Relaxed structures: Ti2MoC2Si

In Ti2MoC2Si, one Ti atom in 16 (3-fold site) was replaced by Al or Zr. All runs used one cell of 48 atoms, in which the atoms and the lattice relaxed.

Ti2MoC2Si (P63mc), relaxed in HSE06:
{"group": "P6_3mc", "cell": {"a": 3.054, "c": 17.298}, "sites": [["C", "2b", "1/3", "2/3", 0.5731], ["C", "2b", "1/3", "2/3", 0.9275], ["Mo", "2b", "1/3", "2/3", 0.3611], ["Si", "2a", 0, 0, 0.252], ["Ti", "2a", 0, 0, 0.4987], ["Ti", "2b", "1/3", "2/3", 0.1376]]}

Al substituting for Ti (3-fold site) in Ti2MoC2Si (P63mc), 1 in 16, relaxed in r2SCAN:
{"group": "P3m1", "cell": {"a": 6.134, "c": 17.444}, "sites": [["Al", "1a", 0, 0, 0.629], ["C", "1a", 0, 0, 0.0736], ["C", "1a", 0, 0, 0.4276], ["C", "1b", "1/3", "2/3", 0.5741], ["C", "1b", "1/3", "2/3", 0.9275], ["C", "3d", 0.0001, 0.5, 0.4273], ["C", "3d", 0.0004, 0.5002, 0.0736], ["C", "3d", 0.3359, 0.1679, 0.9283], ["C", "3d", 0.3374, 0.1687, 0.5723], ["Mo", "1a", 0, 0, 0.864], ["Mo", "1b", "1/3", "2/3", 0.3603], ["Mo", "3d", 0.3339, 0.167, 0.3608], ["Mo", "3d", 0.5005, 0.0011, 0.8612], ["Si", "1c", "2/3", "1/3", 0.2519], ["Si", "1c", "2/3", "1/3", 0.7507], ["Si", "3d", 0.1581, 0.3161, 0.7524], ["Si", "3d", 0.1661, 0.3322, 0.2518], ["Ti", "1b", "1/3", "2/3", 0.1383], ["Ti", "1c", "2/3", "1/3", 0.4985], ["Ti", "1c", "2/3", "1/3", 0.9997], ["Ti", "3d", 0.1671, 0.3342, 0.9996], ["Ti", "3d", 0.1671, 0.3343, 0.4986], ["Ti", "3d", 0.3333, 0.1666, 0.138], ["Ti", "3d", 0.501, 0.0021, 0.6376]]}

Al substituting for Ti (3-fold site) in Ti2MoC2Si (P63mc), 1 in 16, relaxed in PBEsol:
{"group": "P3m1", "cell": {"a": 6.079, "c": 17.418}, "sites": [["Al", "1a", 0, 0, 0.6293], ["C", "1a", 0, 0, 0.0732], ["C", "1a", 0, 0, 0.4279], ["C", "1b", "1/3", "2/3", 0.5733], ["C", "1b", "1/3", "2/3", 0.9281], ["C", "3d", 0.0001, 0.5, 0.4277], ["C", "3d", 0.0004, 0.5002, 0.0732], ["C", "3d", 0.3354, 0.1677, 0.9288], ["C", "3d", 0.3378, 0.1689, 0.5717], ["Mo", "1a", 0, 0, 0.8642], ["Mo", "1b", "1/3", "2/3", 0.3609], ["Mo", "3d", 0.3338, 0.1669, 0.3614], ["Mo", "3d", 0.5006, 0.0011, 0.8621], ["Si", "1c", "2/3", "1/3", 0.2514], ["Si", "1c", "2/3", "1/3", 0.7503], ["Si", "3d", 0.16, 0.3199, 0.7521], ["Si", "3d", 0.1662, 0.3323, 0.2513], ["Ti", "1b", "1/3", "2/3", 0.1379], ["Ti", "1c", "2/3", "1/3", 0.0002], ["Ti", "1c", "2/3", "1/3", 0.4985], ["Ti", "3d", 0.167, 0.334, 0.9999], ["Ti", "3d", 0.1672, 0.3344, 0.4988], ["Ti", "3d", 0.3332, 0.1666, 0.1377], ["Ti", "3d", 0.501, 0.0021, 0.637]]}

Al substituting for Ti (3-fold site) in Ti2MoC2Si (P63mc), 1 in 16, relaxed in HSE06:
{"group": "P3m1", "cell": {"a": 6.098, "c": 17.353}, "sites": [["Al", "1a", 0, 0, 0.6289], ["C", "1a", 0, 0, 0.0736], ["C", "1a", 0, 0, 0.4277], ["C", "1b", "1/3", "2/3", 0.5739], ["C", "1b", "1/3", "2/3", 0.9278], ["C", "3d", 0.0002, 0.5001, 0.4273], ["C", "3d", 0.0004, 0.5002, 0.0737], ["C", "3d", 0.3356, 0.1678, 0.9285], ["C", "3d", 0.3382, 0.1691, 0.572], ["Mo", "1a", 0, 0, 0.864], ["Mo", "1b", "1/3", "2/3", 0.3603], ["Mo", "3d", 0.334, 0.167, 0.361], ["Mo", "3d", 0.5005, 0.0009, 0.8617], ["Si", "1c", "2/3", "1/3", 0.252], ["Si", "1c", "2/3", "1/3", 0.7509], ["Si", "3d", 0.1596, 0.3193, 0.7528], ["Si", "3d", 0.166, 0.332, 0.2519], ["Ti", "1b", "1/3", "2/3", 0.1382], ["Ti", "1c", "2/3", "1/3", 0.498], ["Ti", "1c", "2/3", "1/3", 0.9995], ["Ti", "3d", 0.167, 0.334, 0.9994], ["Ti", "3d", 0.1671, 0.3342, 0.4981], ["Ti", "3d", 0.3333, 0.1666, 0.1379], ["Ti", "3d", 0.501, 0.0021, 0.6373]]}

Zr substituting for Ti (3-fold site) in Ti2MoC2Si (P63mc), 1 in 16, relaxed in r2SCAN:
{"group": "P3m1", "cell": {"a": 6.168, "c": 17.444}, "sites": [["C", "1a", 0, 0, 0.0738], ["C", "1a", 0, 0, 0.4261], ["C", "1b", "1/3", "2/3", 0.5712], ["C", "1b", "1/3", "2/3", 0.9293], ["C", "3d", 0.0005, 0.5003, 0.4256], ["C", "3d", 0.3299, 0.165, 0.9285], ["C", "3d", 0.3402, 0.1701, 0.5704], ["C", "3d", 0.5001, 0.0003, 0.074], ["Mo", "1a", 0, 0, 0.8595], ["Mo", "1b", "1/3", "2/3", 0.3599], ["Mo", "3d", 0.3332, 0.1666, 0.3598], ["Mo", "3d", 0.5007, 0.0013, 0.8641], ["Si", "1c", "2/3", "1/3", 0.2514], ["Si", "1c", "2/3", "1/3", 0.7527], ["Si", "3d", 0.1664, 0.3328, 0.2514], ["Si", "3d", 0.1794, 0.3587, 0.7546], ["Ti", "1b", "1/3", "2/3", 0.138], ["Ti", "1c", "2/3", "1/3", 0.0003], ["Ti", "1c", "2/3", "1/3", 0.4966], ["Ti", "3d", 0.1662, 0.3324, 0], ["Ti", "3d", 0.1668, 0.3336, 0.4972], ["Ti", "3d", 0.3332, 0.1666, 0.138], ["Ti", "3d", 0.5003, 0.0006, 0.6353], ["Zr", "1a", 0, 0, 0.644]]}

Zr substituting for Ti (3-fold site) in Ti2MoC2Si (P63mc), 1 in 16, relaxed in PBEsol:
{"group": "P3m1", "cell": {"a": 6.112, "c": 17.407}, "sites": [["C", "1a", 0, 0, 0.0734], ["C", "1a", 0, 0, 0.4265], ["C", "1b", "1/3", "2/3", 0.5709], ["C", "1b", "1/3", "2/3", 0.9297], ["C", "3d", 0.0005, 0.5002, 0.426], ["C", "3d", 0.3301, 0.1651, 0.929], ["C", "3d", 0.3402, 0.1701, 0.5699], ["C", "3d", 0.5001, 0.0002, 0.0735], ["Mo", "1a", 0, 0, 0.8603], ["Mo", "1b", "1/3", "2/3", 0.3604], ["Mo", "3d", 0.3331, 0.1666, 0.3604], ["Mo", "3d", 0.5005, 0.0011, 0.8646], ["Si", "1c", "2/3", "1/3", 0.2509], ["Si", "1c", "2/3", "1/3", 0.7522], ["Si", "3d", 0.1665, 0.333, 0.2509], ["Si", "3d", 0.1782, 0.3565, 0.7542], ["Ti", "1b", "1/3", "2/3", 0.1376], ["Ti", "1c", "2/3", "1/3", 0.0005], ["Ti", "1c", "2/3", "1/3", 0.4968], ["Ti", "3d", 0.1663, 0.3325, 0.0003], ["Ti", "3d", 0.1668, 0.3336, 0.4975], ["Ti", "3d", 0.3333, 0.1666, 0.1376], ["Ti", "3d", 0.5003, 0.0006, 0.635], ["Zr", "1a", 0, 0, 0.6433]]}

Zr substituting for Ti (3-fold site) in Ti2MoC2Si (P63mc), 1 in 16, relaxed in HSE06:
{"group": "P3m1", "cell": {"a": 6.132, "c": 17.352}, "sites": [["C", "1a", 0, 0, 0.0737], ["C", "1a", 0, 0, 0.4262], ["C", "1b", "1/3", "2/3", 0.5713], ["C", "1b", "1/3", "2/3", 0.9293], ["C", "3d", 0.0006, 0.5003, 0.4258], ["C", "3d", 0.3303, 0.1651, 0.9287], ["C", "3d", 0.3409, 0.1704, 0.5702], ["C", "3d", 0.5001, 0.0003, 0.0739], ["Mo", "1a", 0, 0, 0.8601], ["Mo", "1b", "1/3", "2/3", 0.3601], ["Mo", "3d", 0.3332, 0.1666, 0.3601], ["Mo", "3d", 0.5006, 0.0012, 0.8642], ["Si", "1c", "2/3", "1/3", 0.2516], ["Si", "1c", "2/3", "1/3", 0.7531], ["Si", "3d", 0.1664, 0.3329, 0.2516], ["Si", "3d", 0.1778, 0.3556, 0.7549], ["Ti", "1b", "1/3", "2/3", 0.1378], ["Ti", "1c", "2/3", "1/3", 0.4963], ["Ti", "1c", "2/3", "1/3", 0.9999], ["Ti", "3d", 0.1662, 0.3325, 0.9997], ["Ti", "3d", 0.1668, 0.3336, 0.497], ["Ti", "3d", 0.3332, 0.1666, 0.1378], ["Ti", "3d", 0.5004, 0.0009, 0.6352], ["Zr", "1a", 0, 0, 0.6435]]}
